Relaxed structures: GeSiAs2O

Superlattices of GeSiAs2O and GeCAs2O were built with (001) interfaces. Each has n planes of Si and then n of C, and n was varied. Indices refer to the conventional cell of the ordered crystal (Cc). Each stands free: its atoms and lattice relaxed, so the two kinds of layer share one in-plane lattice. The two pure crystals are given unstrained, in the same structure.

Ge2SiCAs4O2 (P1), 2 + 2 superlattice, relaxed in PBEsol (VASP):
20
Lattice="5.9461 -0.0097 0.0075 -2.792 5.2315 0.0129 0.0908 -0.0092 11.8364" pbc="T T T"
Ge 3.956 3.536 1.495
Si 1.343 5.06 1.588
As 1.912 0.448 1.991
O 2.218 3.743 2.064
As -0.656 1.735 2.428
Ge 1.771 0.108 4.435
C -0.74 1.565 4.514
As 3.798 3.096 4.861
O 0.528 1.527 4.981
As 1.394 5.132 5.191
Ge 3.975 3.646 7.264
C 1.512 5.189 7.296
As 2.312 0.43 7.733
O 2.129 4.086 7.773
As -0.663 1.664 7.9
Ge 2.021 0.048 10.181
Si -0.604 1.548 10.299
O 0.979 1.453 10.751
As 3.882 3.268 10.864
As 1.427 4.838 11.049
